Relaxed structures: Zr2Nb3N5

Hydrostatic pressure was applied to Zr2Nb3N5. The atoms and the lattice relaxed at each pressure.

Zr2Nb3N5 (R-3m), unstable to distortion according to a learned potential, relaxed in r2SCAN:
{"group": "R-3m", "cell": {"a": 3.177, "c": 38.568}, "sites": [["N", "3b", 0, 0, 0.5], ["N", "6c", 0, 0, 0.097], ["N", "6c", 0, 0, 0.3015], ["Nb", "3a", 0, 0, 0], ["Nb", "6c", 0, 0, 0.3981], ["Zr", "6c", 0, 0, 0.2016]]}

Zr2Nb3N5 (R-3m), at 1.5 GPa, relaxed in r2SCAN:
{"group": "R-3m", "cell": {"a": 3.171, "c": 38.502}, "sites": [["N", "3b", 0, 0, 0.5], ["N", "6c", 0, 0, 0.097], ["N", "6c", 0, 0, 0.3015], ["Nb", "3a", 0, 0, 0], ["Nb", "6c", 0, 0, 0.3981], ["Zr", "6c", 0, 0, 0.2016]]}

Zr2Nb3N5 (R-3m), at 1.5 GPa, relaxed in PBE:
{"group": "R-3m", "cell": {"a": 3.176, "c": 38.622}, "sites": [["N", "3b", 0, 0, 0.5], ["N", "6c", 0, 0, 0.0969], ["N", "6c", 0, 0, 0.3015], ["Nb", "3a", 0, 0, 0], ["Nb", "6c", 0, 0, 0.3981], ["Zr", "6c", 0, 0, 0.2015]]}

Zr2Nb3N5 (R-3m), at 3 GPa, relaxed in r2SCAN:
{"group": "R-3m", "cell": {"a": 3.166, "c": 38.442}, "sites": [["N", "3b", 0, 0, 0.5], ["N", "6c", 0, 0, 0.097], ["N", "6c", 0, 0, 0.3015], ["Nb", "3a", 0, 0, 0], ["Nb", "6c", 0, 0, 0.3981], ["Zr", "6c", 0, 0, 0.2016]]}

Zr2Nb3N5 (R-3m), at 3 GPa, relaxed in PBE:
{"group": "R-3m", "cell": {"a": 3.171, "c": 38.558}, "sites": [["N", "3b", 0, 0, 0.5], ["N", "6c", 0, 0, 0.097], ["N", "6c", 0, 0, 0.3014], ["Nb", "3a", 0, 0, 0], ["Nb", "6c", 0, 0, 0.3981], ["Zr", "6c", 0, 0, 0.2015]]}

Zr2Nb3N5 (R-3m), at 4.5 GPa, relaxed in r2SCAN:
{"group": "R-3m", "cell": {"a": 3.161, "c": 38.385}, "sites": [["N", "3b", 0, 0, 0.5], ["N", "6c", 0, 0, 0.097], ["N", "6c", 0, 0, 0.3015], ["Nb", "3a", 0, 0, 0], ["Nb", "6c", 0, 0, 0.3981], ["Zr", "6c", 0, 0, 0.2016]]}

Zr2Nb3N5 (R-3m), at 4.5 GPa, relaxed in PBE:
{"group": "R-3m", "cell": {"a": 3.165, "c": 38.496}, "sites": [["N", "3b", 0, 0, 0.5], ["N", "6c", 0, 0, 0.097], ["N", "6c", 0, 0, 0.3014], ["Nb", "3a", 0, 0, 0], ["Nb", "6c", 0, 0, 0.3981], ["Zr", "6c", 0, 0, 0.2015]]}
